Relaxed structures: Mg3CdF8

In Mg3CdF8, one Mg atom in 6 (site 2 of 2) was replaced by Li, Na or In. All runs used one cell of 24 atoms, in which the atoms and the lattice relaxed.

Li substituting for Mg (site 2 of 2) in Mg3CdF8 (Cmcm), 1 in 6, spin-polarized, relaxed in PBEsol (VASP):
24
Lattice="6.2795 0 0 0 -6.7034 -0.0125 -3.1397 0.0127 -6.8267" pbc="T T T"
F -1.653 -5.312 -6.73
F 1.653 -5.312 -6.73
Mg -1.581 -3.339 -6.747
Mg 1.581 -3.339 -6.747
F -1.653 -1.366 -6.722
F 1.653 -1.366 -6.722
Cd 0 0.013 -6.723
Li 3.14 0.013 -6.738
F 0 -3.341 -5.549
F 3.14 -3.342 -5.391
F 3.14 0.009 -4.6
F 0 0.008 -4.531
F 1.716 -4.716 -3.357
F 4.563 -4.716 -3.357
F 1.716 -1.975 -3.351
F 4.563 -1.975 -3.351
Cd 0 -3.346 -3.331
Mg 3.14 -3.346 -3.341
Mg 1.586 0.006 -3.307
Mg 4.694 0.006 -3.307
F 0 0.004 -2.081
F 3.14 0.004 -2.072
F 3.14 -3.349 -1.276
F 0 -3.35 -1.134

Na substituting for Mg (site 2 of 2) in Mg3CdF8 (Cmcm), 1 in 6, spin-polarized, relaxed in PBEsol (VASP):
24
Lattice="6.3624 0 0 0 -6.7949 -0.0126 -3.1812 0.0128 -6.8752" pbc="T T T"
F -1.556 -5.323 -6.785
F 1.556 -5.323 -6.785
Mg -1.569 -3.385 -6.788
Mg 1.57 -3.385 -6.788
F -1.556 -1.446 -6.778
F 1.556 -1.446 -6.778
Cd 0 0.013 -6.784
Na 3.181 0.013 -6.81
F 0 -3.387 -5.556
F 3.181 -3.387 -5.432
F 0 0.009 -4.598
F 3.181 0.008 -4.562
F 1.733 -4.773 -3.365
F 4.629 -4.773 -3.365
Mg 3.181 -3.391 -3.353
F 1.733 -2.009 -3.359
F 4.629 -2.009 -3.359
Mg 1.617 0.006 -3.355
Mg 4.746 0.006 -3.355
Cd 0 -3.391 -3.331
F 0 0.004 -2.193
F 3.181 0.004 -2.08
F 3.181 -3.395 -1.29
F 0 -3.395 -1.107

In substituting for Mg (site 2 of 2) in Mg3CdF8 (Cmcm), 1 in 6, relaxed in PBEsol (VASP):
24
Lattice="6.4226 0 0 0 -6.9001 -0.0128 -3.2113 0.0128 -6.9015" pbc="T T T"
F -1.632 -5.373 -6.81
F 1.632 -5.373 -6.81
Mg -1.608 -3.437 -6.819
Mg 1.608 -3.437 -6.819
F -1.632 -1.501 -6.802
F 1.632 -1.501 -6.802
Cd 0 0.013 -6.805
In 3.211 0.013 -6.824
F 0 -3.44 -5.61
F 3.211 -3.44 -5.442
F 0 0.008 -4.559
F 3.211 0.009 -4.634
F 1.75 -4.857 -3.372
F 4.673 -4.857 -3.372
Cd 0 -3.444 -3.375
Mg 3.211 -3.444 -3.366
F 1.75 -2.031 -3.367
F 4.673 -2.031 -3.367
Mg 1.635 0.006 -3.365
Mg 4.787 0.006 -3.365
F 0 0.004 -2.133
F 3.211 0.004 -2.132
F 3.211 -3.448 -1.288
F 0 -3.448 -1.136
